Relaxed structures: LiAgP2S6

The amount of As in LiAgP2S6 was varied, by putting it in place of one S atom (site 4 of 4) in cells of 20 and 10 atoms. In each cell the atoms and the lattice relaxed.

As substituting for S (site 4 of 4) in LiAgP2S6 (C2), 8.33% As, relaxed in PBEsol (VASP):
20
Lattice="4.0882 0.1737 -4.9194 -0.1852 -6.9753 0.0798 -7.1915 -0.1133 -5.409" pbc="T T T"
Li -3.31 -1.897 -10.002
S -2.53 -6.768 -8.725
S -5.055 -1.981 -7.959
S 0.308 -1.365 -7.467
S -2.451 -3.711 -6.642
P -4.424 -3.551 -6.634
P 1.148 -6.771 -6.283
S -3.516 -0.089 -5.693
S 2.062 -3.468 -5.492
Ag -1.477 -1.558 -5.431
S -5.366 -3.512 -4.851
Li -1.887 -5.31 -4.698
S 0.23 -6.716 -4.439
P -4.614 -6.988 -3.814
P 1.163 -3.415 -3.685
S -0.817 -3.198 -3.592
S -3.759 -5.397 -2.699
S 1.829 -4.983 -2.396
As -0.585 -0.258 -1.692
Ag -0.02 -5.188 -0.211

As substituting for S (site 4 of 4) in LiAgP2S6 (C2), 16.7% As, relaxed in PBEsol (VASP):
10
Lattice="1.4891 -3.6103 5.2286 -1.6222 -3.3757 -5.0464 5.7365 3.5928 0.1457" pbc="T T T"
S -0.818 -3.204 -3.562
S 2.056 -1.763 -2.483
P 2.811 -3.335 -1.114
S 3.722 -0.066 -0.344
Ag 0.056 -5.15 -0.146
Li 5.491 1.648 0.612
S 1.811 -3.338 0.69
P 2.807 0.033 1.454
S 3.473 -1.515 2.782
As 6.607 -0.276 3.75
